Relaxed structures: Ca3Ga4Si2

A uniaxial stress strained Ca3Ga4Si2 along [100]. Positive strain is tensile. Indices refer to the conventional cell of the ordered crystal (C2/m). The atoms and the rest of the lattice relaxed, so that the only stress is the imposed one.

Ca3Ga4Si2 (C2/m), relaxed in PBEsol (VASP):
{"group": "C2/m", "cell": {"a": 11.234, "b": 4.138, "c": 8.362, "beta": 98.73}, "sites": [["Ca", "2a", 0, 0, 0], ["Ca", "4i", 0.1695, 0.5, 0.6626], ["Ga", "4i", 0.0441, 0, 0.3769], ["Ga", "4i", 0.2347, 0.5, 0.0662], ["Si", "4i", 0.1151, 0.5, 0.2797]]}

Ca3Ga4Si2 (C2/m), -2% uniaxial strain along [100], relaxed in r2SCAN (VASP):
{"group": "C2/m", "cell": {"a": 11.173, "b": 4.159, "c": 8.463, "beta": 97.51}, "sites": [["Ca", "2a", 0, 0, 0], ["Ca", "4i", 0.1686, 0.5, 0.6646], ["Ga", "4i", 0.047, 0, 0.3797], ["Ga", "4i", 0.233, 0.5, 0.064], ["Si", "4i", 0.1147, 0.5, 0.2796]]}

Ca3Ga4Si2 (C2/m), -2% uniaxial strain along [100], relaxed in PBEsol (VASP):
{"group": "C2/m", "cell": {"a": 11.008, "b": 4.15, "c": 8.395, "beta": 98.82}, "sites": [["Ca", "2a", 0, 0, 0], ["Ca", "4i", 0.1701, 0.5, 0.6622], ["Ga", "4i", 0.0423, 0, 0.3755], ["Ga", "4i", 0.2344, 0.5, 0.0661], ["Si", "4i", 0.1146, 0.5, 0.2801]]}

Ca3Ga4Si2 (C2/m), -1% uniaxial strain along [100], relaxed in r2SCAN (VASP):
{"group": "C2/m", "cell": {"a": 11.287, "b": 4.154, "c": 8.444, "beta": 97.51}, "sites": [["Ca", "2a", 0, 0, 0], ["Ca", "4i", 0.1685, 0.5, 0.6647], ["Ga", "4i", 0.0472, 0, 0.3798], ["Ga", "4i", 0.2331, 0.5, 0.0641], ["Si", "4i", 0.115, 0.5, 0.2795]]}

Ca3Ga4Si2 (C2/m), -1% uniaxial strain along [100], relaxed in PBEsol (VASP):
{"group": "C2/m", "cell": {"a": 11.12, "b": 4.143, "c": 8.38, "beta": 98.76}, "sites": [["Ca", "2a", 0, 0, 0], ["Ca", "4i", 0.1697, 0.5, 0.6624], ["Ga", "4i", 0.0433, 0, 0.3763], ["Ga", "4i", 0.2346, 0.5, 0.0662], ["Si", "4i", 0.1149, 0.5, 0.2799]]}

Ca3Ga4Si2 (C2/m), +1% uniaxial strain along [100], relaxed in r2SCAN (VASP):
{"group": "C2/m", "cell": {"a": 11.516, "b": 4.146, "c": 8.403, "beta": 97.57}, "sites": [["Ca", "2a", 0, 0, 0], ["Ca", "4i", 0.1684, 0.5, 0.6649], ["Ga", "4i", 0.0483, 0, 0.3809], ["Ga", "4i", 0.2325, 0.5, 0.0637], ["Si", "4i", 0.1152, 0.5, 0.2792]]}

Ca3Ga4Si2 (C2/m), +1% uniaxial strain along [100], relaxed in PBEsol (VASP):
{"group": "C2/m", "cell": {"a": 11.345, "b": 4.133, "c": 8.347, "beta": 98.71}, "sites": [["Ca", "2a", 0, 0, 0], ["Ca", "4i", 0.1694, 0.5, 0.6627], ["Ga", "4i", 0.0447, 0, 0.3775], ["Ga", "4i", 0.2346, 0.5, 0.0662], ["Si", "4i", 0.1153, 0.5, 0.2795]]}

Ca3Ga4Si2 (C2/m), +2% uniaxial strain along [100], relaxed in r2SCAN (VASP):
{"group": "C2/m", "cell": {"a": 11.63, "b": 4.142, "c": 8.385, "beta": 97.6}, "sites": [["Ca", "2a", 0, 0, 0], ["Ca", "4i", 0.1684, 0.5, 0.6649], ["Ga", "4i", 0.0485, 0, 0.3811], ["Ga", "4i", 0.2327, 0.5, 0.064], ["Si", "4i", 0.1154, 0.5, 0.279]]}

Ca3Ga4Si2 (C2/m), +2% uniaxial strain along [100], relaxed in PBEsol (VASP):
{"group": "C2/m", "cell": {"a": 11.458, "b": 4.128, "c": 8.329, "beta": 98.69}, "sites": [["Ca", "2a", 0, 0, 0], ["Ca", "4i", 0.1693, 0.5, 0.6628], ["Ga", "4i", 0.0453, 0, 0.3779], ["Ga", "4i", 0.2347, 0.5, 0.0663], ["Si", "4i", 0.1156, 0.5, 0.2793]]}

Ca3Ga4Si2 (C2/m), +2% uniaxial strain along [100], other dimensions held, relaxed in r2SCAN (VASP):
{"group": "C2/m", "cell": {"a": 11.63, "b": 4.15, "c": 8.427, "beta": 97.72}, "sites": [["Ca", "2a", 0, 0, 0], ["Ca", "4i", 0.1683, 0.5, 0.6648], ["Ga", "4i", 0.0482, 0, 0.3807], ["Ga", "4i", 0.2335, 0.5, 0.0647], ["Si", "4i", 0.1156, 0.5, 0.2791]]}

Ca3Ga4Si2 (C2/m), +2% uniaxial strain along [100], other dimensions held, relaxed in PBEsol (VASP):
{"group": "C2/m", "cell": {"a": 11.457, "b": 4.139, "c": 8.367, "beta": 98.94}, "sites": [["Ca", "2a", 0, 0, 0], ["Ca", "4i", 0.1695, 0.5, 0.6625], ["Ga", "4i", 0.0447, 0, 0.3775], ["Ga", "4i", 0.2349, 0.5, 0.0666], ["Si", "4i", 0.1156, 0.5, 0.2793]]}
